Relaxed structures: GeSi3

In GeSi3, one Ge atom in 12 (site 1 of 2) was replaced by P, As or In. All runs used one cell of 48 atoms, in which the atoms and the lattice relaxed.

GeSi3 (P-4m2), relaxed in HSE06:
{"group": "P-4m2", "cell": {"a": 3.885, "c": 16.483}, "sites": [["Ge", "1c", 0.5, 0.5, 0.5], ["Ge", "2e", 0, 0, 0.3305], ["Si", "1a", 0, 0, 0], ["Si", "2f", 0.5, 0.5, 0.1638], ["Si", "2g", 0, 0.5, 0.2454], ["Si", "2g", 0, 0.5, 0.5848], ["Si", "2g", 0, 0.5, 0.9181]]}

P substituting for Ge (site 1 of 2) in GeSi3 (P-4m2), 1 in 12, relaxed in r2SCAN:
48
Lattice="7.8087 0 0 0 -7.7683 0 -3.9043 -3.8842 -16.2909" pbc="T T T"
Si 3.904 -7.768 -16.276
Si 0 -3.884 -16.281
Si 3.904 -3.884 -16.285
Si 0 -7.768 -16.233
Si -1.954 -3.884 -14.96
Si 1.954 -3.884 -14.96
Si -1.981 -7.768 -14.913
Si 1.981 -7.768 -14.913
Si -1.955 -9.736 -13.596
Si 1.955 -9.736 -13.596
Si -1.955 -5.801 -13.596
Si 1.955 -5.801 -13.596
Si 0 -9.708 -12.3
Si 3.904 -9.742 -12.266
Si 0 -5.829 -12.3
Si 3.904 -5.795 -12.266
Ge 0 -7.768 -10.912
Ge 3.904 -7.768 -10.882
Ge 0 -3.884 -10.935
P 3.904 -3.884 -10.899
Si -1.971 -3.884 -9.581
Si 1.971 -3.884 -9.581
Si -1.944 -7.768 -9.535
Si 1.944 -7.768 -9.535
Ge 1.972 -5.819 -8.169
Ge 5.836 -5.819 -8.169
Ge 1.972 -1.95 -8.169
Ge 5.836 -1.95 -8.169
Si 0 -5.799 -6.805
Si 3.904 -5.822 -6.769
Si 0 -1.969 -6.805
Si 3.904 -1.946 -6.769
Ge 0 -7.768 -5.426
Ge 3.904 -7.768 -5.388
Ge 0 -3.884 -5.386
Ge 3.904 -3.884 -5.381
Si 1.948 -7.768 -4.009
Si 5.861 -7.768 -4.009
Si 1.952 -3.884 -3.999
Si 5.857 -3.884 -3.999
Si 1.953 -5.826 -2.663
Si 5.856 -5.826 -2.663
Si 1.953 -1.942 -2.663
Si 5.856 -1.942 -2.663
Si 0 -5.825 -1.33
Si 3.904 -5.819 -1.318
Si 0 -1.944 -1.33
Si 3.904 -1.949 -1.318

P substituting for Ge (site 1 of 2) in GeSi3 (P-4m2), 1 in 12, relaxed in PBEsol:
48
Lattice="7.7745 0 0 0 -7.7601 0 -3.8872 -3.8801 -16.29" pbc="T T T"
Si 3.887 -7.76 -16.282
Si 0 -3.88 -16.288
Si 0 -7.76 -16.234
Si -1.945 -3.88 -14.965
Si 1.945 -3.88 -14.965
Si -1.974 -7.76 -14.916
Si 1.974 -7.76 -14.916
Si -1.947 -9.726 -13.606
Si 1.947 -9.726 -13.606
Si -1.947 -5.795 -13.606
Si 1.947 -5.795 -13.606
Si 0 -9.694 -12.304
Si 3.887 -9.732 -12.269
Si 0 -5.826 -12.304
Si 3.887 -5.788 -12.269
Ge 0 -7.76 -10.915
Ge 3.887 -7.76 -10.885
Ge 0 -3.88 -10.942
P 3.887 -3.88 -10.91
Si -1.971 -3.88 -9.571
Si 1.971 -3.88 -9.571
Si -1.935 -7.76 -9.532
Si 1.935 -7.76 -9.532
Ge 1.967 -5.815 -8.165
Ge 5.807 -5.815 -8.165
Ge 1.967 -1.945 -8.165
Ge 5.807 -1.945 -8.165
Si 0 -5.79 -6.801
Si 3.887 -5.817 -6.757
Si 0 -1.97 -6.801
Si 3.887 -1.943 -6.757
Ge 0 -7.76 -5.427
Ge 3.887 -7.76 -5.378
Ge 0 -3.88 -5.38
Ge 3.887 -3.88 -5.374
Si 1.936 -7.76 -4.001
Si 5.838 -7.76 -4.001
Si 1.943 -3.88 -3.99
Si 5.832 -3.88 -3.99
Si 1.944 -5.82 -2.661
Si 5.83 -5.82 -2.661
Si 1.944 -1.94 -2.661
Si 5.83 -1.94 -2.661
Si 0 -5.818 -1.33
Si 3.887 -5.811 -1.317
Si 0 -1.942 -1.33
Si 3.887 -1.949 -1.317
Si 0 0 -0.001

P substituting for Ge (site 1 of 2) in GeSi3 (P-4m2), 1 in 12, relaxed in HSE06:
48
Lattice="7.7724 0 0 0 -7.7781 0 -3.8862 -3.8891 -16.3297" pbc="T T T"
Si 0 -7.778 -16.273
Si 3.886 -7.778 -16.319
Si -3.886 -3.889 -16.327
Si 0 -3.889 -16.322
Si -1.945 -3.889 -14.993
Si 1.945 -3.889 -14.993
Si -1.975 -7.778 -14.948
Si 1.975 -7.778 -14.948
Si -1.949 -9.746 -13.638
Si 1.949 -9.746 -13.638
Si -1.949 -5.81 -13.638
Si 1.949 -5.81 -13.638
Si 0 -9.719 -12.335
Si 3.886 -9.748 -12.292
Si 0 -5.837 -12.335
Si 3.886 -5.808 -12.292
Ge 0 -3.889 -10.974
Ge 0 -7.778 -10.946
Ge 3.886 -7.778 -10.917
P 3.886 -3.889 -10.945
Si -1.937 -7.778 -9.559
Si 1.937 -7.778 -9.559
Si -1.972 -3.889 -9.602
Si 1.972 -3.889 -9.602
Ge 1.967 -5.827 -8.192
Ge 5.806 -5.827 -8.192
Ge 1.967 -1.951 -8.192
Ge 5.806 -1.951 -8.192
Si 0 -5.804 -6.82
Si 3.886 -5.831 -6.777
Si 0 -1.974 -6.82
Si 3.886 -1.947 -6.777
Ge 0 -7.778 -5.44
Ge 3.886 -7.778 -5.394
Ge 0 -3.889 -5.396
Ge 3.886 -3.889 -5.389
Si 1.936 -7.778 -4.009
Si 5.836 -7.778 -4.009
Si 1.942 -3.889 -3.998
Si 5.83 -3.889 -3.998
Si 1.944 -5.834 -2.666
Si 5.829 -5.834 -2.666
Si 1.944 -1.945 -2.666
Si 5.829 -1.945 -2.666
Si 0 -5.831 -1.326
Si 3.886 -5.826 -1.313
Si 3.886 -1.952 -1.313
Si 0 -1.947 -1.326

As substituting for Ge (site 1 of 2) in GeSi3 (P-4m2), 1 in 12, relaxed in r2SCAN:
48
Lattice="7.7846 0 0 0 -7.7838 0 -3.8923 -3.8919 -16.3886" pbc="T T T"
Si 0 -7.784 -16.374
Si -1.948 -3.892 -15.057
Si 1.948 -3.892 -15.057
Si -1.958 -7.784 -15.038
Si 1.958 -7.784 -15.038
Si -1.938 -9.74 -13.709
Si 1.938 -9.74 -13.709
Si -1.938 -5.827 -13.709
Si 1.938 -5.827 -13.709
Si 0 -9.721 -12.375
Si 3.892 -9.698 -12.394
Si 3.892 -5.87 -12.394
Si 0 -5.846 -12.375
Ge 0 -7.784 -10.976
Ge 0 -3.892 -11.005
As 3.892 -3.892 -10.974
Ge 3.892 -7.784 -10.948
Si -1.937 -7.784 -9.584
Si 1.937 -7.784 -9.584
Si -1.911 -3.892 -9.565
Si 1.911 -3.892 -9.565
Ge 1.956 -9.721 -8.191
Ge 5.829 -9.721 -8.191
Ge 1.956 -5.846 -8.191
Ge 5.829 -5.846 -8.191
Si 0 -5.826 -6.811
Si 3.892 -5.836 -6.794
Si 0 -1.957 -6.811
Si 3.892 -1.948 -6.794
Ge 0 -7.784 -5.425
Ge 3.892 -7.784 -5.41
Ge 0 -3.892 -5.411
Ge 3.892 -3.892 -5.408
Si 1.944 -7.784 -4.019
Si 5.841 -7.784 -4.019
Si 1.946 -3.892 -4.016
Si 5.839 -3.892 -4.016
Si 1.946 -5.838 -2.683
Si 5.838 -5.838 -2.683
Si 1.946 -1.946 -2.683
Si 5.838 -1.946 -2.683
Si 0 -5.837 -1.342
Si 3.892 -5.835 -1.338
Si 0 -1.947 -1.342
Si 3.892 -1.949 -1.338
Si 0 -7.784 -0.005
Si 3.892 -7.784 -0.004
Si 0 -3.892 -0.001

As substituting for Ge (site 1 of 2) in GeSi3 (P-4m2), 1 in 12, relaxed in PBEsol:
48
Lattice="7.7766 0 0 0 -7.7761 0 -3.8883 -3.8881 -16.3486" pbc="T T T"
Si 0 -7.776 -16.331
Si -1.958 -7.776 -15.002
Si 1.958 -7.776 -15.002
Si -1.945 -3.888 -15.024
Si 1.945 -3.888 -15.024
Si -1.936 -9.732 -13.681
Si 1.936 -9.732 -13.681
Si -1.936 -5.82 -13.681
Si 1.936 -5.82 -13.681
Si 0 -9.71 -12.351
Si 3.888 -9.689 -12.37
Si 3.888 -5.863 -12.37
Si 0 -5.842 -12.351
Ge 0 -7.776 -10.954
Ge 0 -3.888 -10.985
As 3.888 -3.888 -10.952
Ge 3.888 -7.776 -10.924
Si -1.934 -7.776 -9.562
Si 1.934 -7.776 -9.562
Si -1.91 -3.888 -9.543
Si 1.91 -3.888 -9.543
Ge 1.955 -9.711 -8.171
Ge 5.822 -9.711 -8.171
Ge 1.955 -5.841 -8.171
Ge 5.822 -5.841 -8.171
Si 0 -5.819 -6.793
Si 3.888 -5.83 -6.773
Si 0 -1.957 -6.793
Si 3.888 -1.946 -6.773
Ge 0 -7.776 -5.41
Ge 3.888 -7.776 -5.391
Ge 0 -3.888 -5.393
Ge 3.888 -3.888 -5.389
Si 1.941 -7.776 -4.003
Si 5.836 -7.776 -4.003
Si 1.944 -3.888 -3.999
Si 5.833 -3.888 -3.999
Si 1.945 -5.832 -2.671
Si 5.832 -5.832 -2.671
Si 1.945 -1.944 -2.671
Si 5.832 -1.944 -2.671
Si 0 -5.831 -1.338
Si 3.888 -5.828 -1.332
Si 0 -1.945 -1.338
Si 3.888 -1.948 -1.332
Si 0 -7.776 -0.007
Si 3.888 -7.776 -0.006
Si 0 -3.888 -0.003

As substituting for Ge (site 1 of 2) in GeSi3 (P-4m2), 1 in 12, relaxed in HSE06:
48
Lattice="7.7787 0 0 0 -7.7756 0 -3.8894 -3.8878 -16.4194" pbc="T T T"
Si 0 -7.776 -16.403
Si -1.959 -7.776 -15.066
Si 1.959 -7.776 -15.066
Si -1.944 -3.888 -15.081
Si 1.944 -3.888 -15.081
Si -1.939 -9.727 -13.735
Si 1.939 -9.727 -13.735
Si -1.939 -5.824 -13.735
Si 1.939 -5.824 -13.735
Si 0 -9.715 -12.405
Si 3.889 -9.676 -12.42
Si 3.889 -5.875 -12.42
Si 0 -5.836 -12.405
Ge 0 -7.776 -11.002
Ge 3.889 -7.776 -10.968
Ge 0 -3.888 -11.031
As 3.889 -3.888 -11.003
Si -1.937 -7.776 -9.603
Si 1.937 -7.776 -9.603
Si -1.909 -3.888 -9.591
Si 1.909 -3.888 -9.591
Ge 1.954 -9.713 -8.21
Ge 5.825 -9.713 -8.21
Ge 1.954 -5.838 -8.21
Ge 5.825 -5.838 -8.21
Si 0 -5.819 -6.826
Si 3.889 -5.831 -6.809
Si 0 -1.957 -6.826
Si 3.889 -1.945 -6.809
Ge 0 -7.776 -5.435
Ge 3.889 -7.776 -5.418
Ge 0 -3.888 -5.419
Ge 3.889 -3.888 -5.416
Si 1.943 -7.776 -4.023
Si 5.836 -7.776 -4.023
Si 1.944 -3.888 -4.019
Si 5.835 -3.888 -4.019
Si 1.945 -5.833 -2.682
Si 5.833 -5.833 -2.682
Si 1.945 -1.943 -2.682
Si 5.833 -1.943 -2.682
Si 0 -5.83 -1.341
Si 3.889 -5.831 -1.336
Si 0 -1.946 -1.341
Si 3.889 -1.945 -1.336
Si 0 -3.888 0.001
Si 0 0 -0.002
Si 3.889 0 0

In substituting for Ge (site 1 of 2) in GeSi3 (P-4m2), 1 in 12, relaxed in r2SCAN:
48
Lattice="7.7636 0 0 0 -7.7924 0 -3.8818 -3.8962 -16.6158" pbc="T T T"
Si -1.905 -7.792 -15.312
Si 1.905 -7.792 -15.312
Si -1.938 -3.896 -15.259
Si 1.938 -3.896 -15.259
Si -1.925 -9.713 -13.933
Si 1.925 -9.713 -13.933
Si -1.925 -5.872 -13.933
Si 1.925 -5.872 -13.933
Si 3.882 -9.652 -12.638
Si 3.882 -5.933 -12.638
Si 0 -9.732 -12.542
Si 0 -5.852 -12.542
Ge 0 -7.792 -11.125
Ge 3.882 -7.792 -11.135
Ge 0 -3.896 -11.135
In 3.882 -3.896 -11.142
Si -1.94 -7.792 -9.72
Si 1.94 -7.792 -9.72
Si -1.853 -3.896 -9.59
Si 1.853 -3.896 -9.59
Ge -1.913 -9.715 -8.27
Ge 1.913 -9.715 -8.27
Ge -1.913 -5.87 -8.27
Ge 1.913 -5.87 -8.27
Si 3.882 -5.849 -6.888
Si 3.882 -1.943 -6.888
Si 0 -5.881 -6.834
Si 0 -1.911 -6.834
Ge 3.882 -7.792 -5.482
Ge 0 -3.896 -5.488
Ge 3.882 -3.896 -5.494
Ge 0 -7.792 -5.424
Si 1.95 -7.792 -4.058
Si 5.814 -7.792 -4.058
Si 1.942 -3.896 -4.075
Si 5.822 -3.896 -4.075
Si 1.941 -5.845 -2.725
Si 5.822 -5.845 -2.725
Si 1.941 -1.948 -2.725
Si 5.822 -1.948 -2.725
Si 3.882 -5.852 -1.379
Si 0 -5.845 -1.364
Si 0 -1.948 -1.364
Si 3.882 -1.94 -1.379
Si 3.882 -3.896 -0.067
Si 0 -7.792 -0.003
Si 3.882 -7.792 -0.01
Si 0 -3.896 -0.01

In substituting for Ge (site 1 of 2) in GeSi3 (P-4m2), 1 in 12, relaxed in PBEsol:
48
Lattice="7.752 0 0 0 -7.7796 0 -3.876 -3.8898 -16.5821" pbc="T T T"
Si -1.901 -7.78 -15.283
Si 1.901 -7.78 -15.283
Si -1.936 -3.89 -15.228
Si 1.936 -3.89 -15.228
Si -1.921 -9.697 -13.907
Si 1.921 -9.697 -13.907
Si -1.921 -5.863 -13.907
Si 1.921 -5.863 -13.907
Si 3.876 -9.638 -12.616
Si 3.876 -5.921 -12.616
Si 0 -9.718 -12.52
Si 0 -5.841 -12.52
Ge 0 -7.78 -11.106
Ge 3.876 -7.78 -11.114
Ge 0 -3.89 -11.114
In 3.876 -3.89 -11.122
Si -1.938 -7.78 -9.703
Si 1.938 -7.78 -9.703
Si -1.854 -3.89 -9.577
Si 1.854 -3.89 -9.577
Ge -1.909 -9.698 -8.255
Ge 1.909 -9.698 -8.255
Ge -1.909 -5.861 -8.255
Ge 1.909 -5.861 -8.255
Si 3.876 -5.84 -6.875
Si 3.876 -1.94 -6.875
Si 0 -5.873 -6.819
Si 0 -1.907 -6.819
Ge 3.876 -7.78 -5.469
Ge 0 -3.89 -5.476
Ge 3.876 -3.89 -5.481
Ge 0 -7.78 -5.406
Si 1.939 -3.89 -4.063
Si 5.813 -3.89 -4.063
Si 1.948 -7.78 -4.044
Si 5.804 -7.78 -4.044
Si 1.938 -5.835 -2.716
Si 5.814 -5.835 -2.716
Si 1.938 -1.945 -2.716
Si 5.814 -1.945 -2.716
Si 0 -5.835 -1.358
Si 3.876 -5.844 -1.375
Si 0 -1.945 -1.358
Si 3.876 -1.935 -1.375
Si 3.876 -3.89 -0.071
Si 3.876 -7.78 -0.008
Si 0 -3.89 -0.006
Si 0 0 -0.002
